Relaxed structures: TiPdGe

In TiPdGe, every Ti atom was replaced by Zr or Hf. Each began in the structure of TiPdGe, and the atoms and the lattice relaxed within its symmetry.

TiPdGe (F-43m), relaxed in AM05 (VASP):
{"group": "F-43m", "cell": {"a": 5.879}, "sites": [["Ge", "4b", 0, 0, 0.5], ["Pd", "4c", 0.25, 0.25, 0.25], ["Ti", "4a", 0, 0, 0]]}

TiPdGe (F-43m), relaxed in MS2 (GPAW):
{"group": "F-43m", "cell": {"a": 5.897}, "sites": [["Ge", "4b", 0, 0, 0.5], ["Pd", "4c", 0.25, 0.25, 0.25], ["Ti", "4a", 0, 0, 0]]}

ZrPdGe (F-43m), relaxed in AM05 (VASP):
{"group": "F-43m", "cell": {"a": 6.086}, "sites": [["Ge", "4b", 0, 0, 0.5], ["Pd", "4c", 0.25, 0.25, 0.25], ["Zr", "4a", 0, 0, 0]]}

HfPdGe (F-43m), relaxed in r2SCAN (VASP):
{"group": "F-43m", "cell": {"a": 6.091}, "sites": [["Ge", "4b", 0, 0, 0.5], ["Hf", "4a", 0, 0, 0], ["Pd", "4c", 0.25, 0.25, 0.25]]}

HfPdGe (F-43m), relaxed in AM05 (VASP):
{"group": "F-43m", "cell": {"a": 6.051}, "sites": [["Ge", "4b", 0, 0, 0.5], ["Hf", "4a", 0, 0, 0], ["Pd", "4c", 0.25, 0.25, 0.25]]}

HfPdGe (F-43m), relaxed in MS2 (GPAW):
{"group": "F-43m", "cell": {"a": 6.066}, "sites": [["Ge", "4b", 0, 0, 0.5], ["Hf", "4a", 0, 0, 0], ["Pd", "4c", 0.25, 0.25, 0.25]]}

ZrPdGe (F-43m), held on the lattice of TiPdGe, relaxed in r2SCAN (VASP):
{"group": "F-43m", "cell": {"a": 5.921}, "sites": [["Ge", "4b", 0, 0, 0.5], ["Pd", "4c", 0.25, 0.25, 0.25], ["Zr", "4a", 0, 0, 0]]}

ZrPdGe (F-43m), held on the lattice of TiPdGe, relaxed in PBEsol (Quantum ESPRESSO):
{"group": "F-43m", "cell": {"a": 5.882}, "sites": [["Ge", "4b", 0, 0, 0.5], ["Pd", "4c", 0.25, 0.25, 0.25], ["Zr", "4a", 0, 0, 0]]}

ZrPdGe (F-43m), held on the lattice of TiPdGe, relaxed in AM05 (VASP):
{"group": "F-43m", "cell": {"a": 5.879}, "sites": [["Ge", "4b", 0, 0, 0.5], ["Pd", "4c", 0.25, 0.25, 0.25], ["Zr", "4a", 0, 0, 0]]}

ZrPdGe (F-43m), held on the lattice of TiPdGe, relaxed in MS2 (GPAW):
{"group": "F-43m", "cell": {"a": 5.897}, "sites": [["Ge", "4b", 0, 0, 0.5], ["Pd", "4c", 0.25, 0.25, 0.25], ["Zr", "4a", 0, 0, 0]]}
